Relaxed structures: SiGe

In SiGe, one Si atom in 18 was replaced by B, In or Sb. All runs used one cell of 36 atoms, in which the atoms and the lattice relaxed.

SiGe (P3m1), relaxed in r2SCAN (VASP):
{"group": "P3m1", "cell": {"a": 3.908, "c": 6.446}, "sites": [["Ge", "1b", "1/3", "2/3", 0.3086], ["Ge", "1b", "1/3", "2/3", 0.6913], ["Si", "1c", "2/3", "1/3", 0.1834], ["Si", "1c", "2/3", "1/3", 0.8168]]}

SiGe (P3m1), relaxed in PBEsol (GPAW):
{"group": "P3m1", "cell": {"a": 3.918, "c": 6.446}, "sites": [["Ge", "1b", "1/3", "2/3", 0.3084], ["Ge", "1b", "1/3", "2/3", 0.6915], ["Si", "1c", "2/3", "1/3", 0.1833], ["Si", "1c", "2/3", "1/3", 0.8168]]}

SiGe (P3m1), relaxed in PBE (VASP):
{"group": "P3m1", "cell": {"a": 3.959, "c": 6.515}, "sites": [["Ge", "1b", "1/3", "2/3", 0.3075], ["Ge", "1b", "1/3", "2/3", 0.6924], ["Si", "1c", "2/3", "1/3", 0.1824], ["Si", "1c", "2/3", "1/3", 0.8177]]}

B substituting for Si in SiGe (P3m1), 1 in 18, relaxed in r2SCAN (VASP):
{"group": "R3m", "cell": {"a": 11.629, "c": 19.197}, "sites": [["B", "3a", 0, 0, 0.0509], ["Ge", "9b", 0.0999, 0.1999, 0.013], ["Ge", "9b", 0.1087, 0.2175, 0.2117], ["Ge", "9b", 0.1101, 0.2203, 0.8842], ["Ge", "9b", 0.1106, 0.5553, 0.3417], ["Ge", "9b", 0.1107, 0.2215, 0.34], ["Ge", "9b", 0.1109, 0.5555, 0.2142], ["Si", "3a", 0, 0, 0.1588], ["Si", "3a", 0, 0, 0.3829], ["Si", "3a", 0, 0, 0.5053], ["Si", "3a", 0, 0, 0.7165], ["Si", "3a", 0, 0, 0.8385], ["Si", "18c", 0.0007, 0.3325, 0.8391], ["Si", "18c", 0.0011, 0.3305, 0.0496]]}

B substituting for Si in SiGe (P3m1), 1 in 18, relaxed in PBEsol (GPAW):
{"group": "R3m", "cell": {"a": 11.651, "c": 19.2}, "sites": [["B", "3a", 0, 0, 0.3839], ["Ge", "9b", 0.0994, 0.1988, 0.3466], ["Ge", "9b", 0.1085, 0.2169, 0.5448], ["Ge", "9b", 0.1101, 0.2203, 0.2179], ["Ge", "9b", 0.1104, 0.5552, 0.6752], ["Ge", "9b", 0.1107, 0.2214, 0.6732], ["Ge", "9b", 0.1108, 0.5554, 0.5476], ["Si", "3a", 0, 0, 0.0499], ["Si", "3a", 0, 0, 0.1717], ["Si", "3a", 0, 0, 0.4914], ["Si", "3a", 0, 0, 0.7164], ["Si", "3a", 0, 0, 0.8388], ["Si", "18c", 0.0008, 0.3326, 0.1724], ["Si", "18c", 0.0015, 0.3305, 0.3829]]}

In substituting for Si in SiGe (P3m1), 1 in 18, relaxed in r2SCAN (VASP):
{"group": "R3m", "cell": {"a": 11.782, "c": 19.458}, "sites": [["Ge", "9b", 0.0989, 0.5495, 0.0044], ["Ge", "9b", 0.1082, 0.5541, 0.8788], ["Ge", "9b", 0.109, 0.5545, 0.3432], ["Ge", "9b", 0.11, 0.555, 0.2169], ["Ge", "9b", 0.1102, 0.5551, 0.6749], ["Ge", "9b", 0.1106, 0.5553, 0.5472], ["In", "3a", 0, 0, 0.3847], ["Si", "3a", 0, 0, 0.0501], ["Si", "3a", 0, 0, 0.1725], ["Si", "3a", 0, 0, 0.5143], ["Si", "3a", 0, 0, 0.7167], ["Si", "3a", 0, 0, 0.839], ["Si", "18c", 0.0005, 0.3352, 0.1714], ["Si", "18c", 0.0013, 0.3343, 0.383]]}

In substituting for Si in SiGe (P3m1), 1 in 18, relaxed in PBEsol (GPAW):
{"group": "R3m", "cell": {"a": 11.802, "c": 19.455}, "sites": [["Ge", "9b", 0.1, 0.55, 0.0045], ["Ge", "9b", 0.1083, 0.5541, 0.8787], ["Ge", "9b", 0.109, 0.5545, 0.3434], ["Ge", "9b", 0.1101, 0.555, 0.217], ["Ge", "9b", 0.1102, 0.5551, 0.6749], ["Ge", "9b", 0.1105, 0.5553, 0.5472], ["In", "3a", 0, 0, 0.3846], ["Si", "3a", 0, 0, 0.0501], ["Si", "3a", 0, 0, 0.1724], ["Si", "3a", 0, 0, 0.5139], ["Si", "3a", 0, 0, 0.7167], ["Si", "3a", 0, 0, 0.839], ["Si", "18c", 0.0006, 0.3353, 0.1714], ["Si", "18c", 0.0012, 0.3341, 0.3831]]}

Sb substituting for Si in SiGe (P3m1), 1 in 18, relaxed in r2SCAN (VASP):
{"group": "R3m", "cell": {"a": 11.785, "c": 19.519}, "sites": [["Ge", "9b", 0.0923, 0.5462, 0.6713], ["Ge", "9b", 0.1079, 0.5539, 0.8821], ["Ge", "9b", 0.1094, 0.5547, 0.545], ["Ge", "9b", 0.1106, 0.5553, 0.0091], ["Ge", "9b", 0.111, 0.222, 0.5471], ["Ge", "9b", 0.111, 0.222, 0.6747], ["Sb", "3a", 0, 0, 0.0507], ["Si", "3a", 0, 0, 0.1825], ["Si", "3a", 0, 0, 0.3838], ["Si", "3a", 0, 0, 0.505], ["Si", "3a", 0, 0, 0.7173], ["Si", "3a", 0, 0, 0.8388], ["Si", "18c", 0.0011, 0.334, 0.1714], ["Si", "18c", 0.0029, 0.3343, 0.3842]]}

Sb substituting for Si in SiGe (P3m1), 1 in 18, relaxed in PBEsol (GPAW):
{"group": "R3m", "cell": {"a": 11.822, "c": 19.452}, "sites": [["Ge", "9b", 0.0924, 0.5462, 0.6716], ["Ge", "9b", 0.1078, 0.5539, 0.8818], ["Ge", "9b", 0.1095, 0.5547, 0.5449], ["Ge", "9b", 0.1107, 0.5553, 0.0091], ["Ge", "9b", 0.1109, 0.2218, 0.6748], ["Ge", "9b", 0.1109, 0.2218, 0.547], ["Sb", "3a", 0, 0, 0.0504], ["Si", "3a", 0, 0, 0.1825], ["Si", "3a", 0, 0, 0.3834], ["Si", "3a", 0, 0, 0.505], ["Si", "3a", 0, 0, 0.7173], ["Si", "3a", 0, 0, 0.8392], ["Si", "18c", 0.0009, 0.334, 0.1717], ["Si", "18c", 0.0032, 0.3346, 0.3841]]}

Sb substituting for Si in SiGe (P3m1), 1 in 18, relaxed in PBE (VASP):
{"group": "R3m", "cell": {"a": 11.944, "c": 19.714}, "sites": [["Ge", "9b", 0.0919, 0.546, 0.005], ["Ge", "9b", 0.1078, 0.5539, 0.2151], ["Ge", "9b", 0.1094, 0.5547, 0.8779], ["Ge", "9b", 0.1106, 0.5553, 0.3428], ["Ge", "9b", 0.1109, 0.2219, 0.0084], ["Ge", "9b", 0.1109, 0.2219, 0.88], ["Sb", "3a", 0, 0, 0.3842], ["Si", "3a", 0, 0, 0.051], ["Si", "3a", 0, 0, 0.1719], ["Si", "3a", 0, 0, 0.5158], ["Si", "3a", 0, 0, 0.7172], ["Si", "3a", 0, 0, 0.8379], ["Si", "18c", 0.001, 0.3339, 0.5045], ["Si", "18c", 0.0031, 0.3344, 0.7179]]}
